Relaxed structures: GaAl3As4

In GaAl3As4, a fraction x of the As atoms was replaced by Sb. Every composition used one cell of 8 atoms with 4 of these sites, and the atoms and the lattice relaxed.

GaAl3As4 (Pmm2), relaxed in WC (GPAW):
{"group": "Pmm2", "cell": {"a": 4.024, "b": 8.047, "c": 5.673}, "sites": [["Al", "1b", 0, 0.5, 0.0004], ["Al", "2h", 0.5, 0.25, 0.5], ["As", "1c", 0.5, 0, 0.2513], ["As", "1d", 0.5, 0.5, 0.2501], ["As", "2g", 0, 0.2506, 0.7492], ["Ga", "1a", 0, 0, 0.9997]]}

GaAl3As4 (Pmm2), relaxed in vdW-DF2 (VASP):
{"group": "Pmm2", "cell": {"a": 4.144, "b": 8.286, "c": 5.846}, "sites": [["Al", "1b", 0, 0.5, 0.0006], ["Al", "2h", 0.5, 0.2511, 0.5], ["As", "1c", 0.5, 0, 0.2555], ["As", "1d", 0.5, 0.5, 0.2489], ["As", "2g", 0, 0.2528, 0.7476], ["Ga", "1a", 0, 0, 0.9996]]}

GaAl3As4 (Pmm2), relaxed in r2SCAN+D4 (our DFT code):
{"group": "Pmm2", "cell": {"a": 4.003, "b": 8.005, "c": 5.648}, "sites": [["Al", "1b", 0, 0.5, 0.0005], ["Al", "2h", 0.5, 0.2498, 0.5], ["As", "1c", 0.5, 0, 0.2502], ["As", "1d", 0.5, 0.5, 0.2504], ["As", "2g", 0, 0.2502, 0.7496], ["Ga", "1a", 0, 0, 0.9997]]}

GaAl3As4 (Pmm2), relaxed in MN15 (VASP):
{"group": "Pmm2", "cell": {"a": 3.99, "b": 7.978, "c": 5.667}, "sites": [["Al", "1b", 0, 0.5, 0.0008], ["Al", "2h", 0.5, 0.2499, 0.5], ["As", "1c", 0.5, 0, 0.2511], ["As", "1d", 0.5, 0.5, 0.2503], ["As", "2g", 0, 0.2509, 0.7492], ["Ga", "1a", 0, 0, 0.9994]]}

GaAl3As4 (Pmm2), relaxed in LDA (CP2K):
{"group": "Pmm2", "cell": {"a": 3.985, "b": 7.968, "c": 5.618}, "sites": [["Al", "1b", 0, 0.5, 0.0005], ["Al", "2h", 0.5, 0.2497, 0.5], ["As", "1c", 0.5, 0, 0.2504], ["As", "1d", 0.5, 0.5, 0.2505], ["As", "2g", 0, 0.2502, 0.7495], ["Ga", "1a", 0, 0, 0.9997]]}

GaAl3SbAs3 (Pmm2), relaxed in r2SCAN (our DFT code):
{"group": "Pmm2", "cell": {"a": 4.101, "b": 8.208, "c": 5.783}, "sites": [["Al", "1b", 0, 0.5, 0.0084], ["Al", "2h", 0.5, 0.264, 0.5094], ["As", "1d", 0.5, 0.5, 0.2497], ["As", "2g", 0, 0.2582, 0.7499], ["Ga", "1a", 0, 0, 0.9737], ["Sb", "1c", 0.5, 0, 0.2495]]}

GaAl3SbAs3 (Pmm2), relaxed in PBEsol (our DFT code):
{"group": "Pmm2", "cell": {"a": 4.097, "b": 8.196, "c": 5.771}, "sites": [["Al", "1b", 0, 0.5, 0.0083], ["Al", "2h", 0.5, 0.2639, 0.5095], ["As", "1d", 0.5, 0.5, 0.2494], ["As", "2g", 0, 0.2579, 0.7501], ["Ga", "1a", 0, 0, 0.9737], ["Sb", "1c", 0.5, 0, 0.2494]]}

GaAl3SbAs3 (Pmm2), relaxed in r2SCAN+D4 (our DFT code):
{"group": "Pmm2", "cell": {"a": 4.087, "b": 8.179, "c": 5.762}, "sites": [["Al", "1b", 0, 0.5, 0.0085], ["Al", "2h", 0.5, 0.2641, 0.5095], ["As", "1d", 0.5, 0.5, 0.2496], ["As", "2g", 0, 0.2583, 0.75], ["Ga", "1a", 0, 0, 0.9734], ["Sb", "1c", 0.5, 0, 0.2496]]}

GaAl3SbAs3 (Pmm2), relaxed in HSE06 (our DFT code):
{"group": "Pmm2", "cell": {"a": 4.102, "b": 8.208, "c": 5.795}, "sites": [["Al", "1b", 0, 0.5, 0.0082], ["Al", "2h", 0.5, 0.264, 0.5092], ["As", "1d", 0.5, 0.5, 0.2495], ["As", "2g", 0, 0.2584, 0.7499], ["Ga", "1a", 0, 0, 0.974], ["Sb", "1c", 0.5, 0, 0.25]]}

GaAl3SbAs3 (Pmm2), relaxed in LDA (CP2K):
{"group": "Pmm2", "cell": {"a": 4.066, "b": 8.132, "c": 5.725}, "sites": [["Al", "1b", 0, 0.5, 0.0083], ["Al", "2h", 0.5, 0.2634, 0.509], ["As", "1d", 0.5, 0.5, 0.2497], ["As", "2g", 0, 0.258, 0.7498], ["Ga", "1a", 0, 0, 0.9746], ["Sb", "1c", 0.5, 0, 0.2496]]}

GaAl3Sb2As2 (Pmm2), relaxed in r2SCAN (our DFT code):
{"group": "Pmm2", "cell": {"a": 4.189, "b": 8.38, "c": 5.921}, "sites": [["Al", "1b", 0, 0.5, 0.9806], ["Al", "2h", 0.5, 0.2497, 0.519], ["As", "2g", 0, 0.2494, 0.7494], ["Ga", "1a", 0, 0, 0.9834], ["Sb", "1c", 0.5, 0, 0.2489], ["Sb", "1d", 0.5, 0.5, 0.2502]]}

GaAl3Sb2As2 (Pmm2), relaxed in WC (GPAW):
{"group": "Pmm2", "cell": {"a": 4.184, "b": 8.372, "c": 5.904}, "sites": [["Al", "1b", 0, 0.5, 0.9807], ["Al", "2h", 0.5, 0.2499, 0.5186], ["As", "2g", 0, 0.2496, 0.7492], ["Ga", "1a", 0, 0, 0.9844], ["Sb", "1c", 0.5, 0, 0.2495], ["Sb", "1d", 0.5, 0.5, 0.2499]]}

GaAl3Sb2As2 (Pmm2), relaxed in vdW-DF2 (VASP):
{"group": "Pmm2", "cell": {"a": 4.324, "b": 8.668, "c": 6.113}, "sites": [["Al", "1b", 0, 0.5, 0.9818], ["Al", "2h", 0.5, 0.2514, 0.5175], ["As", "2g", 0, 0.2524, 0.7477], ["Ga", "1a", 0, 0, 0.985], ["Sb", "1c", 0.5, 0, 0.2544], ["Sb", "1d", 0.5, 0.5, 0.2485]]}

GaAl3Sb2As2 (Pmm2), relaxed in r2SCAN+D4 (our DFT code):
{"group": "Pmm2", "cell": {"a": 4.174, "b": 8.349, "c": 5.899}, "sites": [["Al", "1b", 0, 0.5, 0.9805], ["Al", "2h", 0.5, 0.2497, 0.5192], ["As", "2g", 0, 0.2494, 0.7494], ["Ga", "1a", 0, 0, 0.9833], ["Sb", "1c", 0.5, 0, 0.2488], ["Sb", "1d", 0.5, 0.5, 0.2502]]}

GaAl3Sb2As2 (Pmm2), relaxed in MN15 (VASP):
{"group": "Pmm2", "cell": {"a": 4.155, "b": 8.31, "c": 5.913}, "sites": [["Al", "1b", 0, 0.5, 0.9813], ["Al", "2h", 0.5, 0.2499, 0.5189], ["As", "2g", 0, 0.2502, 0.749], ["Ga", "1a", 0, 0, 0.9832], ["Sb", "1c", 0.5, 0, 0.2498], ["Sb", "1d", 0.5, 0.5, 0.25]]}

GaAl3Sb2As2 (Pmm2), relaxed in HSE06 (our DFT code):
{"group": "Pmm2", "cell": {"a": 4.187, "b": 8.375, "c": 5.929}, "sites": [["Al", "1b", 0, 0.5, 0.9809], ["Al", "2h", 0.5, 0.25, 0.5186], ["As", "2g", 0, 0.2497, 0.7494], ["Ga", "1a", 0, 0, 0.9836], ["Sb", "1c", 0.5, 0, 0.2496], ["Sb", "1d", 0.5, 0.5, 0.2499]]}

GaAl3Sb2As2 (Pmm2), relaxed in LDA (CP2K):
{"group": "Pmm2", "cell": {"a": 4.149, "b": 8.297, "c": 5.851}, "sites": [["Al", "1b", 0, 0.5, 0.9816], ["Al", "2h", 0.5, 0.2495, 0.5182], ["As", "2g", 0, 0.2494, 0.7494], ["Ga", "1a", 0, 0, 0.984], ["Sb", "1c", 0.5, 0, 0.249], ["Sb", "1d", 0.5, 0.5, 0.2503]]}

GaAl3Sb3As (Pmm2), relaxed in PBEsol (our DFT code):
{"group": "Pmm2", "cell": {"a": 4.271, "b": 8.547, "c": 6.006}, "sites": [["Al", "1b", 0, 0.5, 0.993], ["Al", "2h", 0.5, 0.2343, 0.4904], ["As", "1c", 0.5, 0, 0.2482], ["Ga", "1a", 0, 0, 0.0234], ["Sb", "1d", 0.5, 0.5, 0.2533], ["Sb", "2g", 0, 0.2415, 0.7506]]}

GaAl3Sb3As (Pmm2), relaxed in r2SCAN+D4 (our DFT code):
{"group": "Pmm2", "cell": {"a": 4.267, "b": 8.537, "c": 6.006}, "sites": [["Al", "1b", 0, 0.5, 0.9931], ["Al", "2h", 0.5, 0.2343, 0.4904], ["As", "1c", 0.5, 0, 0.2489], ["Ga", "1a", 0, 0, 0.0232], ["Sb", "1d", 0.5, 0.5, 0.2531], ["Sb", "2g", 0, 0.2417, 0.7505]]}

GaAl3Sb4 (Pmm2), relaxed in WC (GPAW):
{"group": "Pmm2", "cell": {"a": 4.348, "b": 8.696, "c": 6.125}, "sites": [["Al", "1b", 0, 0.5, 0.0003], ["Al", "2h", 0.5, 0.2491, 0.5], ["Ga", "1a", 0, 0, 0.9998], ["Sb", "1c", 0.5, 0, 0.248], ["Sb", "1d", 0.5, 0.5, 0.251], ["Sb", "2g", 0, 0.2491, 0.7505]]}

GaAl3Sb4 (Pmm2), relaxed in vdW-DF2 (VASP):
{"group": "Pmm2", "cell": {"a": 4.511, "b": 9.02, "c": 6.356}, "sites": [["Al", "1b", 0, 0.5, 0.0004], ["Al", "2h", 0.5, 0.2505, 0.5], ["Ga", "1a", 0, 0, 0.9998], ["Sb", "1c", 0.5, 0, 0.2528], ["Sb", "1d", 0.5, 0.5, 0.2494], ["Sb", "2g", 0, 0.2513, 0.7488]]}

GaAl3Sb4 (Pmm2), relaxed in r2SCAN+D4 (our DFT code):
{"group": "Pmm2", "cell": {"a": 4.348, "b": 8.697, "c": 6.134}, "sites": [["Al", "1b", 0, 0.5, 0.0005], ["Al", "2h", 0.5, 0.2491, 0.5], ["Ga", "1a", 0, 0, 0.9997], ["Sb", "1c", 0.5, 0, 0.2478], ["Sb", "1d", 0.5, 0.5, 0.2511], ["Sb", "2g", 0, 0.2491, 0.7505]]}

GaAl3Sb4 (Pmm2), relaxed in MN15 (VASP):
{"group": "Pmm2", "cell": {"a": 4.326, "b": 8.651, "c": 6.144}, "sites": [["Al", "1b", 0, 0.5, 0.0008], ["Al", "2h", 0.5, 0.2493, 0.5], ["Ga", "1a", 0, 0, 0.9994], ["Sb", "1c", 0.5, 0, 0.249], ["Sb", "1d", 0.5, 0.5, 0.2508], ["Sb", "2g", 0, 0.2499, 0.75]]}

GaAl3Sb4 (Pmm2), relaxed in LDA (CP2K):
{"group": "Pmm2", "cell": {"a": 4.311, "b": 8.623, "c": 6.075}, "sites": [["Al", "1b", 0, 0.5, 0.0003], ["Al", "2h", 0.5, 0.249, 0.5], ["Ga", "1a", 0, 0, 0.9998], ["Sb", "1c", 0.5, 0, 0.248], ["Sb", "1d", 0.5, 0.5, 0.251], ["Sb", "2g", 0, 0.249, 0.7504]]}
